Relaxed structures: KBa2BiO5

Films of KBa2BiO5 were cut with (010) or (100) faces. Each has the bulk's composition, and bare surfaces. Indices refer to the conventional cell of the ordered crystal (Immm). The in-plane lattice was held at the bulk's, and all atoms relaxed.

KBa2BiO5 (Immm), relaxed in r2SCAN+rVV10:
{"group": "Immm", "cell": {"a": 4.256, "b": 6.432, "c": 12.202}, "sites": [["Ba", "4j", 0, 0.5, 0.2236], ["Bi", "2c", 0, 0, 0.5], ["K", "2a", 0, 0, 0], ["O", "2d", 0, 0.5, 0], ["O", "8l", 0, 0.2217, 0.3728]]}

The (010) surface of KBa2BiO5 (Immm), 12.9 Å film, relaxed in HSE06:
36
Lattice="12.1456 0 0 0 4.2723 0 0 0 25.5069" pbc="T T F"
O 1.621 2.136 6.748
O 10.525 2.136 6.748
Ba 2.581 0 7.709
Ba 9.565 0 7.709
Bi 0 2.136 8.024
O 0 0 8.146
K 6.073 2.136 8.444
O 4.593 0 9.517
O 7.552 0 9.517
O 1.505 2.136 9.491
O 10.641 2.136 9.491
K 0 0 10.973
Bi 6.073 0 11.045
O 6.073 2.136 11.022
Ba 3.315 2.136 11.13
Ba 8.831 2.136 11.13
O 4.492 0 12.396
O 7.654 0 12.396
O 1.581 2.136 13.111
O 10.565 2.136 13.111
Ba 2.758 0 14.377
Ba 9.387 0 14.377
O 0 0 14.485
Bi 0 2.136 14.461
K 6.073 2.136 14.534
O 4.568 0 16.016
O 7.578 0 16.016
O 1.479 2.136 15.99
O 10.666 2.136 15.99
K 0 0 17.062
O 6.073 2.136 17.361
Bi 6.073 0 17.483
Ba 3.492 2.136 17.798
Ba 8.653 2.136 17.798
O 4.452 0 18.759
O 7.693 0 18.759

The (010) surface of KBa2BiO5 (Immm), 12.9 Å film, relaxed in PBEsol:
36
Lattice="12.1252 0 0 0 4.2777 0 0 0 25.5069" pbc="T T F"
O 1.652 2.139 6.76
O 10.473 2.139 6.76
Ba 2.578 0 7.764
Ba 9.547 0 7.764
Bi 0 2.139 8.025
O 0 0 8.196
K 6.063 2.139 8.477
O 4.566 0 9.523
O 7.559 0 9.523
O 1.521 2.139 9.518
O 10.604 2.139 9.518
K 0 0 10.973
O 6.063 2.139 11.048
Bi 6.063 0 11.07
Ba 3.314 2.139 11.142
Ba 8.811 2.139 11.142
O 4.457 0 12.428
O 7.668 0 12.428
O 1.606 2.139 13.079
O 10.519 2.139 13.079
Ba 2.748 0 14.365
Ba 9.377 0 14.365
Bi 0 2.139 14.437
O 0 0 14.459
K 6.063 2.139 14.534
O 4.541 0 15.988
O 7.584 0 15.988
O 1.496 2.139 15.984
O 10.629 2.139 15.984
K 0 0 17.03
O 6.063 2.139 17.311
Bi 6.063 0 17.481
Ba 3.484 2.139 17.742
Ba 8.641 2.139 17.742
O 4.41 0 18.747
O 7.715 0 18.747

The (010) surface of KBa2BiO5 (Immm), 12.9 Å film, relaxed in r2SCAN:
36
Lattice="12.2155 0 0 0 4.2793 0 0 0 25.5069" pbc="T T F"
O 1.636 2.14 6.725
O 10.579 2.14 6.725
Ba 2.601 0 7.711
Ba 9.615 0 7.711
Bi 0 2.14 8.006
O 0 0 8.153
K 6.108 2.14 8.457
O 4.614 0 9.521
O 7.602 0 9.521
O 1.52 2.14 9.487
O 10.696 2.14 9.487
K 0 0 10.982
O 6.108 2.14 11.04
Bi 6.108 0 11.066
Ba 3.333 2.14 11.127
Ba 8.882 2.14 11.127
O 4.517 0 12.428
O 7.699 0 12.428
O 1.591 2.14 13.078
O 10.624 2.14 13.078
Ba 2.774 0 14.38
Ba 9.441 0 14.38
Bi 0 2.14 14.441
O 0 0 14.467
K 6.108 2.14 14.525
O 4.588 0 16.02
O 7.627 0 16.02
O 1.494 2.14 15.986
O 10.722 2.14 15.986
K 0 0 17.05
O 6.108 2.14 17.354
Bi 6.108 0 17.501
Ba 3.507 2.14 17.796
Ba 8.709 2.14 17.796
O 4.472 0 18.782
O 7.744 0 18.782

The (010) surface of KBa2BiO5 (Immm), 12.9 Å film, relaxed in r2SCAN+rVV10:
36
Lattice="12.1991 0 0 0 4.255 0 0 0 25.5069" pbc="T T F"
O 1.635 2.127 6.749
O 10.564 2.127 6.749
Ba 2.602 0 7.747
Ba 9.597 0 7.747
Bi 0 2.127 8.028
O 0 0 8.188
K 6.1 2.127 8.479
O 4.608 0 9.545
O 7.591 0 9.545
O 1.52 2.127 9.507
O 10.68 2.127 9.507
K 0 0 11.014
Bi 6.1 0 11.088
Ba 3.329 2.127 11.137
O 6.1 2.127 11.064
Ba 8.87 2.127 11.137
O 4.514 0 12.45
O 7.685 0 12.45
O 1.585 2.127 13.057
O 10.614 2.127 13.057
O 0 0 14.443
Ba 2.771 0 14.37
Ba 9.429 0 14.37
Bi 0 2.127 14.419
K 6.1 2.127 14.493
O 4.58 0 16
O 7.619 0 16
O 1.492 2.127 15.962
O 10.708 2.127 15.962
K 0 0 17.028
O 6.1 2.127 17.319
Bi 6.1 0 17.479
Ba 3.498 2.127 17.76
Ba 8.701 2.127 17.76
O 4.465 0 18.758
O 7.735 0 18.758

The (100) surface of KBa2BiO5 (Immm), 8.6 Å film, relaxed in HSE06:
36
Lattice="6.4809 0 0 0 12.1456 0 0 0 19.4166" pbc="T T F"
O 0 6.073 6.274
Ba 0 3.28 6.399
Ba 0 8.865 6.399
Bi 3.24 0 6.832
O 1.814 1.5 6.76
O 4.667 1.5 6.76
O 1.814 10.646 6.76
O 4.667 10.646 6.76
K 3.24 6.073 7.114
K 0 0 8.279
Bi 0 6.073 8.346
O 1.407 4.491 8.416
O 5.074 4.491 8.416
O 1.407 7.654 8.416
O 5.074 7.654 8.416
Ba 3.24 2.722 8.766
Ba 3.24 9.423 8.766
O 3.24 0 8.902
O 0 6.073 10.515
Ba 0 3.351 10.65
Ba 0 8.795 10.65
O 1.833 1.582 11
O 4.648 1.582 11
O 1.833 10.564 11
O 4.648 10.564 11
Bi 3.24 0 11.07
K 3.24 6.073 11.137
K 0 0 12.302
Bi 0 6.073 12.585
O 1.427 4.573 12.657
O 5.054 4.573 12.657
O 1.427 7.573 12.657
O 5.054 7.573 12.657
Ba 3.24 2.793 13.018
Ba 3.24 9.353 13.018
O 3.24 0 13.143

The (100) surface of KBa2BiO5 (Immm), 8.6 Å film, relaxed in PBEsol:
36
Lattice="6.4365 0 0 0 12.1252 0 0 0 19.4166" pbc="T T F"
O 0 6.063 6.256
Ba 0 3.286 6.415
Ba 0 8.839 6.415
Bi 3.218 0 6.807
O 1.777 1.52 6.766
O 4.66 1.52 6.766
O 1.777 10.605 6.766
O 4.66 10.605 6.766
K 3.218 6.063 7.135
K 0 0 8.279
Bi 0 6.063 8.346
O 1.419 4.46 8.418
O 5.018 4.46 8.418
O 1.419 7.666 8.418
O 5.018 7.666 8.418
Ba 3.218 2.703 8.773
Ba 3.218 9.423 8.773
O 3.218 0 8.895
O 0 6.063 10.521
Ba 0 3.36 10.644
Ba 0 8.765 10.644
O 1.799 1.603 10.999
O 4.637 1.603 10.999
O 1.799 10.522 10.999
O 4.637 10.522 10.999
Bi 3.218 0 11.07
K 3.218 6.063 11.137
K 0 0 12.281
Bi 0 6.063 12.609
O 1.441 4.542 12.65
O 4.995 4.542 12.65
O 1.441 7.583 12.65
O 4.995 7.583 12.65
Ba 3.218 2.777 13.002
Ba 3.218 9.349 13.002
O 3.218 0 13.161

The (100) surface of KBa2BiO5 (Immm), 8.6 Å film, relaxed in r2SCAN:
36
Lattice="6.4802 0 0 0 12.2155 0 0 0 19.4166" pbc="T T F"
O 0 6.108 6.252
Ba 0 3.3 6.388
Ba 0 8.916 6.388
Bi 3.24 0 6.823
O 1.799 1.514 6.771
O 4.681 1.514 6.771
O 1.799 10.702 6.771
O 4.681 10.702 6.771
K 3.24 6.108 7.112
K 0 0 8.327
Bi 0 6.108 8.339
O 1.421 4.515 8.412
O 5.059 4.515 8.412
O 1.421 7.701 8.412
O 5.059 7.701 8.412
Ba 3.24 2.735 8.778
Ba 3.24 9.481 8.778
O 3.24 0 8.903
O 0 6.108 10.514
Ba 0 3.373 10.639
Ba 0 8.842 10.639
O 1.819 1.593 11.005
O 4.661 1.593 11.005
O 1.819 10.622 11.005
O 4.661 10.622 11.005
Bi 3.24 0 11.078
K 3.24 6.108 11.09
K 0 0 12.305
O 1.441 4.594 12.646
O 5.039 4.594 12.646
Bi 0 6.108 12.593
O 1.441 7.622 12.646
O 5.039 7.622 12.646
Ba 3.24 2.808 13.029
Ba 3.24 9.407 13.029
O 3.24 0 13.164

The (100) surface of KBa2BiO5 (Immm), 8.6 Å film, relaxed in r2SCAN+rVV10:
36
Lattice="6.433 0 0 0 12.1991 0 0 0 19.4166" pbc="T T F"
O 0 6.1 6.252
Ba 0 3.292 6.398
Ba 0 8.907 6.398
Bi 3.217 0 6.842
O 1.779 1.512 6.796
O 4.654 1.512 6.796
O 1.779 10.687 6.796
O 4.654 10.687 6.796
K 3.217 6.1 7.098
Bi 0 6.1 8.337
K 0 0 8.401
O 1.42 4.512 8.415
O 5.013 4.512 8.415
O 1.42 7.687 8.415
O 5.013 7.687 8.415
Ba 3.217 2.729 8.793
Ba 3.217 9.47 8.793
O 3.217 0 8.916
O 0 6.1 10.501
Ba 0 3.37 10.624
Ba 0 8.829 10.624
O 1.797 1.588 11.002
O 4.636 1.588 11.002
K 3.217 6.1 11.016
O 1.797 10.611 11.002
O 4.636 10.611 11.002
Bi 3.217 0 11.08
K 0 0 12.319
O 1.438 4.588 12.62
O 4.995 4.588 12.62
Bi 0 6.1 12.575
O 1.438 7.611 12.62
O 4.995 7.611 12.62
Ba 3.217 2.808 13.019
Ba 3.217 9.392 13.019
O 3.217 0 13.164
